Relaxed structures: TiTaMoAl

In TiTaMoAl, one Ta atom in 8 was replaced by Nb or Hf. All runs used one cell of 32 atoms, in which the atoms and the lattice relaxed.

TiTaMoAl (P4mm), relaxed in r2SCAN:
{"group": "P4mm", "cell": {"a": 3.274, "c": 6.106}, "sites": [["Al", "1b", 0.5, 0.5, 0.7427], ["Mo", "1b", 0.5, 0.5, 0.2375], ["Ta", "1a", 0, 0, 0.4777], ["Ti", "1a", 0, 0, 0.0005]]}

Nb substituting for Ta in TiTaMoAl (P4mm), 1 in 8, relaxed in r2SCAN:
{"group": "I4mm", "cell": {"a": 9.259, "c": 12.219}, "sites": [["Al", "8d", 0, 0.2505, 0.3713], ["Al", "8d", 0, 0.2505, 0.8715], ["Mo", "8d", 0, 0.2499, 0.6187], ["Mo", "8d", 0, 0.2501, 0.1186], ["Nb", "2a", 0, 0, 0.2395], ["Ta", "2a", 0, 0, 0.7393], ["Ta", "4b", 0, 0.5, 0.2384], ["Ta", "8c", 0.2497, 0.2497, 0.7389], ["Ti", "2a", 0, 0, 0.5004], ["Ti", "2a", 0, 0, 0.9999], ["Ti", "4b", 0, 0.5, 0.0006], ["Ti", "8c", 0.25, 0.25, 0.5002]]}

Nb substituting for Ta in TiTaMoAl (P4mm), 1 in 8, relaxed in PBEsol:
{"group": "I4mm", "cell": {"a": 9.191, "c": 12.158}, "sites": [["Al", "8d", 0, 0.2502, 0.3716], ["Al", "8d", 0, 0.2504, 0.8719], ["Mo", "8d", 0, 0.2499, 0.6182], ["Mo", "8d", 0, 0.25, 0.1181], ["Nb", "2a", 0, 0, 0.2392], ["Ta", "2a", 0, 0, 0.7391], ["Ta", "4b", 0, 0.5, 0.2383], ["Ta", "8c", 0.2497, 0.2497, 0.7387], ["Ti", "2a", 0, 0, 0.0001], ["Ti", "2a", 0, 0, 0.5006], ["Ti", "4b", 0, 0.5, 0.0008], ["Ti", "8c", 0.25, 0.25, 0.5005]]}

Hf substituting for Ta in TiTaMoAl (P4mm), 1 in 8, relaxed in r2SCAN:
{"group": "I4mm", "cell": {"a": 9.285, "c": 12.234}, "sites": [["Al", "8d", 0, 0.2511, 0.8714], ["Al", "8d", 0, 0.2551, 0.3727], ["Hf", "2a", 0, 0, 0.2415], ["Mo", "8d", 0, 0.2496, 0.6193], ["Mo", "8d", 0, 0.252, 0.1173], ["Ta", "2a", 0, 0, 0.7393], ["Ta", "4b", 0, 0.5, 0.2382], ["Ta", "8c", 0.2499, 0.2499, 0.7381], ["Ti", "2a", 0, 0, 0.5004], ["Ti", "2a", 0, 0, 0.9983], ["Ti", "4b", 0, 0.5, 0.0009], ["Ti", "8c", 0.2494, 0.2494, 0.5001]]}

Hf substituting for Ta in TiTaMoAl (P4mm), 1 in 8, relaxed in PBEsol:
{"group": "I4mm", "cell": {"a": 9.216, "c": 12.171}, "sites": [["Al", "8d", 0, 0.2509, 0.8719], ["Al", "8d", 0, 0.2548, 0.3731], ["Hf", "2a", 0, 0, 0.2415], ["Mo", "8d", 0, 0.2497, 0.6186], ["Mo", "8d", 0, 0.2518, 0.1169], ["Ta", "2a", 0, 0, 0.7391], ["Ta", "4b", 0, 0.5, 0.2382], ["Ta", "8c", 0.2498, 0.2498, 0.738], ["Ti", "2a", 0, 0, 0.5003], ["Ti", "2a", 0, 0, 0.9987], ["Ti", "4b", 0, 0.5, 0.001], ["Ti", "8c", 0.2495, 0.2495, 0.5004]]}
